Computed properties of Al3B3N5P (Amm2)

The starting structure is that of BN (P-6m2), with 1/2 of the B replaced by Al and 1/6 of the N replaced by P in one ordered arrangement.

How was it computed?
Quantum ESPRESSO relaxed the cell in rev-vdW-DF2, with GBRV 1.5 ultrasoft PBE pseudopotentials, cutoffs of 40 Ry for the orbitals and 320 Ry for the density, and Gaussian smearing of 0.1 eV. That geometry also served for r2SCAN+rVV10 (VASP) and PBEsol (VASP).

Computing times, on virtual CPUs of a shared server
Method | k-points | One run
rev-vdW-DF2 (Quantum ESPRESSO) | 10×10×5 | 2.7 min on 8 CPUs
PBEsol (VASP) | 10×10×5 | not given
r2SCAN+rVV10 (VASP) | 10×10×5 | not given
One run is the wall time to compute the 12-atom cell from scratch, at fixed geometry with those k-points, plus any analysis of its bands, orbitals and charges, which differs between methods.

A machine-learned potential finds that this structure, once disturbed, distorts and gains at least 272 meV per atom.

Where are the atoms?
data_Al3B3N5P
_symmetry_space_group_name_H-M 'Amm2'
_symmetry_Int_Tables_number 38
_cell_length_a 6.384
_cell_length_b 2.975
_cell_length_c 15.636
_cell_angle_alpha 90
_cell_angle_beta 90
_cell_angle_gamma 90
loop_
_atom_site_label
_atom_site_fract_x
_atom_site_fract_y
_atom_site_fract_z
B1 0.5 0 0.5613
B2 0 0 0.6485
B3 0.5 0 0.2113
N1 0 0 0.5602
N2 0.5 0 0.4642
N3 0 0 0.8972
N4 0.5 0 0.7622
N5 0.5 0 0.1122
Al1 0 0 0.0068
Al2 0 0 0.3427
Al3 0.5 0 0.8908
P1 0 0 0.2092

What does the calculation predict?
Band gap (eV): r2SCAN+rVV10 gives 1.37, PBEsol gives 0.99
Volume per atom (Å³): rev-vdW-DF2 gives 12.37
Harmonic-mean electron mass (m_e): PBEsol gives 0.429
Harmonic-mean hole mass (m_e): PBEsol gives 1.44